Relaxed structures: Sn4S7Se

The amount of As in Sn4S7Se was varied, by putting it in place of one S atom (site 2 of 3) in cells of 24 and 12 atoms. In each cell the atoms and the lattice relaxed.

As substituting for S (site 2 of 3) in Sn4S7Se (R3m), 7.14% As, spin-polarized, relaxed in PBE (VASP):
24
Lattice="-0.0362 0.0284 -7.5167 -6.4554 0 3.7271 -2.2025 12.3416 -3.8148" pbc="T T T"
S -3.339 11.604 -9.376
Se -4.37 8.42 -7.569
S -6.451 11.604 -7.579
S -2.157 5.338 -7.513
Sn -2.166 10.122 -7.549
As -7.662 8.452 -5.816
S -3.331 11.586 -5.77
Sn -5.454 10.122 -5.65
S -3.233 2.369 -5.599
Sn -1.124 3.872 -5.647
S -5.428 5.338 -5.625
Sn -2.191 0.831 -3.794
Se -6.495 2.241 -3.796
Sn -4.329 3.872 -3.797
S -2.17 5.33 -3.759
Sn -6.525 6.946 -3.848
S -4.399 8.576 -3.804
S -6.472 11.591 -3.756
S -3.229 2.368 -1.968
S -5.473 5.423 -2.026
S -7.551 8.576 -1.984
Sn -1.093 3.846 -1.892
Sn -5.418 10.041 -1.93
S -6.545 2.368 -0.053

As substituting for S (site 2 of 3) in Sn4S7Se (R3m), 14.3% As, spin-polarized, relaxed in PBE (VASP):
12
Lattice="2.1298 6.1833 3.689 2.1006 6.2588 -3.7934 -4.3355 6.2588 -0.0776" pbc="T T T"
As -1.196 8.544 -2.072
S 1.039 5.407 -1.851
Sn 1.003 10.2 -1.926
Sn -0.071 7.022 -0.123
S 2.061 8.636 -0.072
Sn -2.169 10.2 -0.094
Se -0.01 2.241 -0.018
S -2.123 5.407 -0.025
S -0.006 11.666 -0.011
S 0.998 5.454 1.729
S -1.093 8.636 1.749
Sn 1.042 10.092 1.804
